Crystal record: RbMg4P2Bi (R-3m)

This crystal was built from RbCd4P2As (R-3m) by replacing As by Bi, then replacing Cd by Mg.

r2SCAN: meta-GGA DFT, gave the structure
PBEsol: plane-wave DFT, relaxed for itself
r2SCAN+SOC: meta-GGA DFT, at the r2SCAN geometry
PET-MAD-S 1.6: machine-learned potential, relaxed for itself

Computing times, on virtual CPUs of a shared AMD EPYC server
Method | k-points | One run
r2SCAN | 10×10×10 | 2.1 min on 1 CPU
PBEsol | 10×10×10 | 78 s on 1 CPU
r2SCAN+SOC | 10×10×10 | 60 s on 4 CPUs
HSE06 | 10×10×10 | 37 s on 16 CPUs
PET-MAD-S 1.6 | n/a | under 1 s on 1 CPU
One run is the wall time to compute the 8-atom cell from scratch, at fixed geometry with those k-points, plus any analysis of its bands, orbitals and charges, which differs between methods.

The formation energy's elemental references include orthorhombic P.

The crystal is trigonal, R-3m (No. 166, hexagonal axes), with a = 4.462 Å, c = 37.599 Å. Its sites are P 6c (0, 0, 0.2677); Bi 3b (0, 0, 1/2); Rb 3a (0, 0, 0); Mg 6c (0, 0, 0.2017), 6c (0, 0, 0.4101).

Property | r2SCAN | PBEsol | r2SCAN+SOC | PET-MAD-S 1.6
Band gap (eV) | 1.47 | 0.87 | 0.91 | n/a
Formation energy (eV/atom) | −0.634 | −0.494 | n/a | −0.641
Volume per atom (Å³) | 27.01 | 26.60 | n/a | 27.22
Bulk modulus (GPa) | n/a | 36 | n/a | 36
Harmonic-mean electron mass (m_e) | 0.155 | 0.110 | 0.148 | n/a
Harmonic-mean hole mass (m_e) | 0.25 | 0.19 | 0.17 | n/a
Shear modulus (GPa) | n/a | 23 | n/a | 23
Debye temperature from elasticity (K) | n/a | 284 | n/a | 284
Highest TO phonon at Γ (cm⁻¹) | 391 | 380 | n/a | 378

In r2SCAN the gap is direct; the valence edge is mainly Bi p.

At 0 K, r2SCAN finds no imaginary vibration at the zone centre.